Relaxed structures: Rb2PdC2

In Rb2PdC2, every Rb atom was replaced by Na, K or Cs. Each began in the structure of Rb2PdC2, and the atoms and the lattice relaxed within its symmetry.

Rb2PdC2 (P-3m1), relaxed in rSCAN (VASP):
{"group": "P-3m1", "cell": {"a": 5.389, "c": 5.26}, "sites": [["C", "2c", 0, 0, 0.38], ["Pd", "1a", 0, 0, 0], ["Rb", "2d", "1/3", "2/3", 0.2846]]}

Na2PdC2 (P-3m1), relaxed in rSCAN (VASP):
{"group": "P-3m1", "cell": {"a": 4.43, "c": 5.239}, "sites": [["C", "2c", 0, 0, 0.3798], ["Na", "2d", "1/3", "2/3", 0.283], ["Pd", "1a", 0, 0, 0]]}

K2PdC2 (P-3m1), relaxed in rSCAN (VASP):
{"group": "P-3m1", "cell": {"a": 5.116, "c": 5.253}, "sites": [["C", "2c", 0, 0, 0.3799], ["K", "2d", "1/3", "2/3", 0.2836], ["Pd", "1a", 0, 0, 0]]}

Cs2PdC2 (P-3m1), relaxed in rSCAN (VASP):
{"group": "P-3m1", "cell": {"a": 5.687, "c": 5.271}, "sites": [["C", "2c", 0, 0, 0.3803], ["Cs", "2d", "1/3", "2/3", 0.2778], ["Pd", "1a", 0, 0, 0]]}

K2PdC2 (P-3m1), held on the lattice of Rb2PdC2, relaxed in rSCAN (VASP):
{"group": "P-3m1", "cell": {"a": 5.389, "c": 5.26}, "sites": [["C", "2c", 0, 0, 0.3797], ["K", "2d", "1/3", "2/3", 0.2805], ["Pd", "1a", 0, 0, 0]]}
